Computed properties of Ni2CuTe6 (C2/m)

Ni2CuTe6 was derived from Ni2CuSe6 (C2/m) by replacing Se by Te.

Method
We optimised the atoms and lattice with plane-wave r2SCAN+D3(BJ) in our DFT code, keeping the symmetry. We then ran the hybrid HSE03 (our DFT code) on the result. For comparison we relaxed it with rVV10 (our DFT code).

Computing times, on virtual CPUs of a shared AMD EPYC server
Method | k-points | One run
r2SCAN+D3(BJ) (our DFT code) | 10×10×4 | 1.7 min on 2 CPUs
r2SCAN+D3(BJ) (GPAW) | 10×10×4 | not given
rVV10 (our DFT code) | 10×10×4 | 2.7 min on 1 CPU
mBEEF (VASP) | 10×10×4 | not given
r2SCAN+rVV10 (our DFT code) | 10×10×4 | 67 s on 2 CPUs
HSE03 (our DFT code) | 10×10×4 | 2.1 min on 16 CPUs
PBEsol+DMFT (w2dynamics) | 10×10×4 | not given
One run is the wall time to compute the 9-atom cell from scratch, at fixed geometry with those k-points, plus any analysis of its bands, orbitals and charges, which differs between methods. DMFT's k-points and times are for primitive cells, which can have fewer atoms, and one run covers its bands and all the iterations of its loop.

The properties listed below are for a state with no moment on Ni. HSE03 tends to make a metal's bands too wide and its moments too large, so a GGA is often nearer to measurement. HSE03 is the screened hybrid HSE with about the range that was first printed for it, which is shorter than HSE06's. The density of states is a broadened average over interpolated bands, and can be 20% or more from the value at the Fermi level itself.

Structure
The crystal is monoclinic (C2/m). Its primitive cell in fractional coordinates:
a, b, c = 6.45, 6.45, 8.575 Å; α, β, γ = 94.4°, 94.4°, 34.85°
Ni 0.3319 0.3319 0.665
Ni 0.6681 0.6681 0.335
Cu 0 0 0
Te 0.139 0.139 0.5283
Te 0.861 0.861 0.4717
Te 0.2006 0.2006 0.1464
Te 0.7994 0.7994 0.8536
Te 0.4709 0.4709 0.2068
Te 0.5291 0.5291 0.7932

Stability
At 0 K, rVV10 finds no imaginary vibration at the zone centre.

Properties
Property | Method and value
Formation energy (eV/atom) | r2SCAN+D3(BJ) gives −0.157, rVV10 gives −0.107
Volume per atom (Å³) | r2SCAN+D3(BJ) gives 22.57, rVV10 gives 24.27
Bulk modulus (GPa) | rVV10 gives 54
Density of states at E_F (states/eV per atom) | r2SCAN+D3(BJ) gives 0.55, HSE03 gives 0.48, rVV10 gives 0.63
Shear modulus (GPa) | rVV10 gives 20
Debye temperature from elasticity (K) | rVV10 gives 193
Highest phonon at Γ (cm⁻¹) | rVV10 gives 200

It has no band gap in r2SCAN+D3(BJ). It has none in HSE03 either. The hybrid HSE06+D3(BJ) in our DFT code has no result, as it relaxes the parent to another structure. Dynamical mean-field theory (PBEsol+DMFT in w2dynamics; U = 9.4 eV and J = 0.98 eV on Cu d; U = 8.5 eV and J = 0.93 eV on Ni d; a static U of 2 eV on Te p) describes the paramagnet at 600 K. Such results depend on U and J, and some true Mott insulators stay metals. The paramagnet is a Fermi liquid. It has a mass enhancement of 1.1 and no large unscreened d moment.